Relaxed structures: TaVN2

Biaxial strain was applied to TaVN2 in the (0001) plane. Positive strain is tensile. Indices refer to the conventional cell of the ordered crystal (P3m1). The atoms and the rest of the lattice relaxed, so that the only stress is the imposed one.

TaVN2 (P3m1), -1% biaxial strain in the (0001) plane, relaxed in PBE (VASP):
{"group": "P3m1", "cell": {"a": 3.063, "c": 5.812}, "sites": [["N", "1b", "1/3", "2/3", 0.3339], ["N", "1c", "2/3", "1/3", 0.8824], ["Ta", "1c", "2/3", "1/3", 0.5365], ["V", "1b", "1/3", "2/3", 0.0172]]}

TaVN2 (P3m1), -2% biaxial strain in the (0001) plane, relaxed in PBE (VASP):
{"group": "P3m1", "cell": {"a": 3.033, "c": 5.856}, "sites": [["N", "1b", "1/3", "2/3", 0.3327], ["N", "1c", "2/3", "1/3", 0.8809], ["Ta", "1c", "2/3", "1/3", 0.5374], ["V", "1b", "1/3", "2/3", 0.019]]}

TaVN2 (P3m1), -3% biaxial strain in the (0001) plane, relaxed in PBE (VASP):
{"group": "P3m1", "cell": {"a": 3.002, "c": 5.898}, "sites": [["N", "1b", "1/3", "2/3", 0.3316], ["N", "1c", "2/3", "1/3", 0.8795], ["Ta", "1c", "2/3", "1/3", 0.5381], ["V", "1b", "1/3", "2/3", 0.0208]]}

TaVN2 (P3m1), -3% biaxial strain in the (0001) plane, other dimensions held, relaxed in PBE (VASP):
{"group": "P3m1", "cell": {"a": 3.002, "c": 5.765}, "sites": [["N", "1b", "1/3", "2/3", 0.3324], ["N", "1c", "2/3", "1/3", 0.8819], ["Ta", "1c", "2/3", "1/3", 0.5374], ["V", "1b", "1/3", "2/3", 0.0183]]}
